Relaxed structures: PbSi7

In PbSi7, every Pb atom was replaced by C or Ge. Each began in the structure of PbSi7, and the atoms and the lattice relaxed within its symmetry.

GeSi7 (Pm), held on the lattice of PbSi7, relaxed in r2SCAN:
{"group": "Pm", "cell": {"a": 6.54, "b": 3.936, "c": 6.871, "beta": 90.06}, "sites": [["Ge", "1b", 0.9366, 0.5, 0.8336], ["Si", "1a", 0.065, 0, 0.6623], ["Si", "1a", 0.4367, 0, 0.6652], ["Si", "1a", 0.5643, 0, 0.3335], ["Si", "1a", 0.9377, 0, 0.3337], ["Si", "1b", 0.0647, 0.5, 0.1706], ["Si", "1b", 0.4375, 0.5, 0.1674], ["Si", "1b", 0.5574, 0.5, 0.8337]]}

GeSi7 (Pm), held on the lattice of PbSi7, relaxed in PBEsol:
{"group": "Pm", "cell": {"a": 6.516, "b": 3.914, "c": 6.869, "beta": 90.07}, "sites": [["Ge", "1b", 0.9366, 0.5, 0.8339], ["Si", "1a", 0.0651, 0, 0.6618], ["Si", "1a", 0.4368, 0, 0.6648], ["Si", "1a", 0.5643, 0, 0.3337], ["Si", "1a", 0.9377, 0, 0.3338], ["Si", "1b", 0.0648, 0.5, 0.1706], ["Si", "1b", 0.4376, 0.5, 0.1673], ["Si", "1b", 0.5571, 0.5, 0.834]]}
